Relaxed structures: AgInO2

In AgInO2, one In atom in 7 was replaced by Ti, Zr or Tl. All runs used one cell of 28 atoms, in which the atoms and the lattice relaxed.

AgInO2 (R-3m), relaxed in r2SCAN+SOC:
{"group": "R-3m", "cell": {"a": 3.284, "c": 18.948}, "sites": [["Ag", "3a", 0, 0, 0], ["In", "3b", 0, 0, 0.5], ["O", "6c", 0, 0, 0.11]]}

AgInO2 (R-3m), relaxed in HISS:
{"group": "R-3m", "cell": {"a": 3.273, "c": 18.803}, "sites": [["Ag", "3a", 0, 0, 0], ["In", "3b", 0, 0, 0.5], ["O", "6c", 0, 0, 0.1103]]}

Ti substituting for In in AgInO2 (R-3m), 1 in 7, relaxed in r2SCAN:
{"group": "R-3", "cell": {"a": 8.605, "c": 19.088}, "sites": [["Ag", "3a", 0, 0, 0], ["Ag", "18f", 0.0445, 0.815, 0.6659], ["In", "18f", 0.0498, 0.8098, 0.1665], ["O", "6c", 0, 0, 0.1095], ["O", "18f", 0.0423, 0.8267, 0.5548], ["O", "18f", 0.0479, 0.8082, 0.7767], ["Ti", "3b", 0, 0, 0.5]]}

Ti substituting for In in AgInO2 (R-3m), 1 in 7, relaxed in PBEsol:
{"group": "R-3", "cell": {"a": 8.603, "c": 18.923}, "sites": [["Ag", "3a", 0, 0, 0], ["Ag", "18f", 0.0429, 0.8157, 0.6658], ["In", "18f", 0.05, 0.8098, 0.1664], ["O", "6c", 0, 0, 0.1089], ["O", "18f", 0.0418, 0.8272, 0.5554], ["O", "18f", 0.0479, 0.8082, 0.7761], ["Ti", "3b", 0, 0, 0.5]]}

Ti substituting for In in AgInO2 (R-3m), 1 in 7, relaxed in r2SCAN+SOC:
{"group": "R-3", "cell": {"a": 8.604, "c": 19.084}, "sites": [["Ag", "3a", 0, 0, 0], ["Ag", "18f", 0.0441, 0.815, 0.6659], ["In", "18f", 0.0498, 0.8098, 0.1665], ["O", "6c", 0, 0, 0.1095], ["O", "18f", 0.0422, 0.8266, 0.5548], ["O", "18f", 0.0479, 0.8082, 0.7767], ["Ti", "3b", 0, 0, 0.5]]}

Ti substituting for In in AgInO2 (R-3m), 1 in 7, relaxed in HSE06:
{"group": "R-3", "cell": {"a": 8.626, "c": 19.074}, "sites": [["Ag", "3a", 0, 0, 0], ["Ag", "18f", 0.0444, 0.8152, 0.666], ["In", "18f", 0.0498, 0.8097, 0.1664], ["O", "6c", 0, 0, 0.1095], ["O", "18f", 0.0424, 0.8273, 0.5544], ["O", "18f", 0.0476, 0.8082, 0.7774], ["Ti", "3b", 0, 0, 0.5]]}

Zr substituting for In in AgInO2 (R-3m), 1 in 7, relaxed in r2SCAN:
{"group": "R-3", "cell": {"a": 8.713, "c": 19.121}, "sites": [["Ag", "3b", 0, 0, 0.5], ["Ag", "18f", 0.0447, 0.2335, 0.1669], ["In", "18f", 0.0461, 0.236, 0.6664], ["O", "6c", 0, 0, 0.3905], ["O", "18f", 0.0454, 0.2292, 0.056], ["O", "18f", 0.0455, 0.2383, 0.2774], ["Zr", "3a", 0, 0, 0]]}

Zr substituting for In in AgInO2 (R-3m), 1 in 7, relaxed in PBEsol:
{"group": "R-3", "cell": {"a": 8.709, "c": 18.952}, "sites": [["Ag", "3b", 0, 0, 0.5], ["Ag", "18f", 0.044, 0.2321, 0.1668], ["In", "18f", 0.0463, 0.2362, 0.6664], ["O", "6c", 0, 0, 0.391], ["O", "18f", 0.0452, 0.2284, 0.0566], ["O", "18f", 0.0455, 0.2384, 0.2768], ["Zr", "3a", 0, 0, 0]]}

Zr substituting for In in AgInO2 (R-3m), 1 in 7, relaxed in r2SCAN+SOC:
{"group": "R-3", "cell": {"a": 8.711, "c": 19.116}, "sites": [["Ag", "3a", 0, 0, 0], ["Ag", "18f", 0.045, 0.811, 0.6669], ["In", "18f", 0.0461, 0.8101, 0.1665], ["O", "6c", 0, 0, 0.1096], ["O", "18f", 0.0455, 0.8162, 0.556], ["O", "18f", 0.0456, 0.8071, 0.7774], ["Zr", "3b", 0, 0, 0.5]]}

Zr substituting for In in AgInO2 (R-3m), 1 in 7, relaxed in HSE06:
{"group": "R-3", "cell": {"a": 8.736, "c": 19.094}, "sites": [["Ag", "3a", 0, 0, 0], ["Ag", "18f", 0.0458, 0.8103, 0.6668], ["In", "18f", 0.0461, 0.8102, 0.1666], ["O", "6c", 0, 0, 0.1104], ["O", "18f", 0.0452, 0.8165, 0.5556], ["O", "18f", 0.0456, 0.8067, 0.7776], ["Zr", "3b", 0, 0, 0.5]]}

Tl substituting for In in AgInO2 (R-3m), 1 in 7, relaxed in r2SCAN:
{"group": "R-3", "cell": {"a": 8.742, "c": 18.986}, "sites": [["Ag", "3b", 0, 0, 0.5], ["Ag", "18f", 0.0482, 0.2421, 0.1673], ["In", "18f", 0.0458, 0.2362, 0.6667], ["O", "6c", 0, 0, 0.3899], ["O", "18f", 0.0462, 0.2374, 0.2769], ["O", "18f", 0.0499, 0.2482, 0.0577], ["Tl", "3a", 0, 0, 0]]}

Tl substituting for In in AgInO2 (R-3m), 1 in 7, relaxed in PBEsol:
{"group": "R-3", "cell": {"a": 8.738, "c": 18.849}, "sites": [["Ag", "3a", 0, 0, 0], ["Ag", "18f", 0.0488, 0.8055, 0.6673], ["In", "18f", 0.0458, 0.8096, 0.1667], ["O", "6c", 0, 0, 0.1097], ["O", "18f", 0.0462, 0.8087, 0.7765], ["O", "18f", 0.05, 0.8018, 0.5581], ["Tl", "3b", 0, 0, 0.5]]}

Tl substituting for In in AgInO2 (R-3m), 1 in 7, relaxed in r2SCAN+SOC:
{"group": "R-3", "cell": {"a": 8.738, "c": 18.981}, "sites": [["Ag", "3a", 0, 0, 0], ["Ag", "18f", 0.0482, 0.8063, 0.6673], ["In", "18f", 0.0459, 0.8096, 0.1666], ["O", "6c", 0, 0, 0.1101], ["O", "18f", 0.0462, 0.8088, 0.7769], ["O", "18f", 0.0499, 0.8019, 0.5577], ["Tl", "3b", 0, 0, 0.5]]}

Tl substituting for In in AgInO2 (R-3m), 1 in 7, relaxed in HSE06:
{"group": "R-3", "cell": {"a": 8.769, "c": 18.918}, "sites": [["Ag", "3b", 0, 0, 0.5], ["Ag", "18f", 0.0482, 0.2415, 0.1672], ["In", "18f", 0.0459, 0.2363, 0.6667], ["O", "6c", 0, 0, 0.3896], ["O", "18f", 0.0464, 0.2375, 0.2772], ["O", "18f", 0.0496, 0.2469, 0.0572], ["Tl", "3a", 0, 0, 0]]}

Tl substituting for In in AgInO2 (R-3m), 1 in 7, relaxed in HISS:
{"group": "R-3", "cell": {"a": 8.709, "c": 18.829}, "sites": [["Ag", "3b", 0, 0, 0.5], ["Ag", "18f", 0.0477, 0.2405, 0.1672], ["In", "18f", 0.046, 0.2364, 0.6666], ["O", "6c", 0, 0, 0.3896], ["O", "18f", 0.0465, 0.2374, 0.2772], ["O", "18f", 0.0494, 0.2463, 0.0571], ["Tl", "3a", 0, 0, 0]]}
